PtHgSi (F-43m)

This crystal was built from PtCdSi (F-43m; itself made from AuAl2 by substitution) by replacing Cd by Hg.

We optimised the atoms and lattice with plane-wave r2SCAN in VASP, keeping the symmetry. For comparison we relaxed it with PBEsol (VASP) and the machine-learned potential SevenNet-l3i5.

Computing times, on virtual CPUs of a shared AMD EPYC server
Method | k-points | One run
r2SCAN (VASP) | 10×10×10 | not given
r2SCAN (GPAW) | 10×10×10 | 2.1 min on 2 CPUs
PBEsol (VASP) | 10×10×10 | not given
SCAN (GPAW) | 10×10×10 | 3.1 min on 2 CPUs
SevenNet-l3i5 | n/a | under 1 s on 1 CPU
One run is the wall time to compute the 3-atom cell from scratch, at fixed geometry with those k-points, plus any analysis of its bands, orbitals and charges, which differs between methods.

A machine-learned potential finds that this structure, once disturbed, distorts and gains at least 240 meV per atom. The Fermi velocity is from interpolated bands, which at times puts it 10 to 20% too low. The density of states is a broadened average over interpolated bands, and can be 20% or more from the value at the Fermi level itself.

The crystal is cubic (F-43m). Its primitive cell in POSCAR format:
PtHgSi
1.0
0 3.0821 3.0821
3.0821 0 3.0821
3.0821 3.0821 0
Si Hg Pt
1 1 1
Direct
0.75 0.75 0.75
0.25 0.25 0.25
0 0 0

Property | Method and value
Formation energy (eV/atom) | r2SCAN gives 0.064, PBEsol gives −0.010, SevenNet-l3i5 gives −0.023
Volume per atom (Å³) | r2SCAN gives 19.52, PBEsol gives 19.18, SevenNet-l3i5 gives 19.63
Density of states at E_F (states/eV per atom) | r2SCAN gives 0.47, PBEsol gives 0.48
Highest phonon at Γ (cm⁻¹) | PBEsol gives 170, SevenNet-l3i5 gives 130
Mean Fermi velocity (10⁵ m/s) | r2SCAN gives 8.7, PBEsol gives 8.4

It has no band gap in r2SCAN.

At 0 K, PBEsol finds no imaginary vibration at the zone centre, though SevenNet-l3i5 finds it unstable, with imaginary vibration in a supercell of 24 atoms (down to 70i cm⁻¹). In r2SCAN it is unstable against its elements.